Tetragonal Ti8AgPdZn2 from first principles

This crystal was built from Ti4AgZn (P4/mmm) by replacing 50% of the Ag by Pd in an ordered pattern.

Method
Our DFT code relaxed the cell in r2SCAN, with our DFT code's soft PAW datasets, plane waves to 500 eV, Gaussian smearing of 0.1 eV. A copy was also relaxed with the hybrid HSE06 (our DFT code) and PBEsol (our DFT code).

Computing times, on virtual CPUs of a shared AMD EPYC server
Method | k-points | One run
r2SCAN (our DFT code) | 8×8×8 | 1.8 min on 1 CPU
PBEsol (our DFT code) | 8×8×8 | 78 s on 1 CPU
SCAN+rVV10 (VASP) | 8×8×8 | not given
r2SCAN+D3(BJ) (our DFT code) | 8×8×8 | 73 s on 1 CPU
HSE06 (our DFT code) | 8×8×8 | 58 s on 16 CPUs
One run is the wall time to compute the 12-atom cell from scratch, at fixed geometry with those k-points, plus any analysis of its bands, orbitals and charges, which differs between methods.

HSE06 tends to make a metal's bands too wide and its moments too large, so a GGA is often nearer to measurement. The density of states is a broadened average over interpolated bands, and can be 20% or more from the value at the Fermi level itself.

Structure
data_Ti8AgPdZn2
_symmetry_space_group_name_H-M 'I4/mmm'
_symmetry_Int_Tables_number 139
_cell_length_a 4.232
_cell_length_b 4.232
_cell_length_c 21.821
_cell_angle_alpha 90
_cell_angle_beta 90
_cell_angle_gamma 90
loop_
_atom_site_label
_atom_site_fract_x
_atom_site_fract_y
_atom_site_fract_z
Ti1 0 0 0.1704
Ti2 0 0 0.3301
Ti3 0 0.5 0.086
Zn1 0 0.5 0.25
Pd1 0 0 0
Ag1 0 0 0.5

Properties
Property | Method and value
Formation energy (eV/atom) | r2SCAN gives −0.223, HSE06 gives −0.227, PBEsol gives −0.218
Volume per atom (Å³) | r2SCAN gives 16.29, HSE06 gives 16.31, PBEsol gives 15.88
Bulk modulus (GPa) | r2SCAN gives 130, PBEsol gives 132
Density of states within 0.4 eV of E_F (states/eV per atom) | r2SCAN gives 0.67, HSE06 gives 0.43, PBEsol gives 0.77
Shear modulus (GPa) | r2SCAN gives 60, PBEsol gives 55
Debye temperature from elasticity (K) | r2SCAN gives 409, PBEsol gives 390

It has no band gap in r2SCAN, and the states at the Fermi level are mainly Ti d. It has none in HSE06 either.

Stability
At 0 K, PBEsol finds no imaginary vibration at the zone centre. Its r2SCAN energy of mixing from Ti4AgZn and Ti4PdZn in the P4/mmm structure is +7 meV/atom.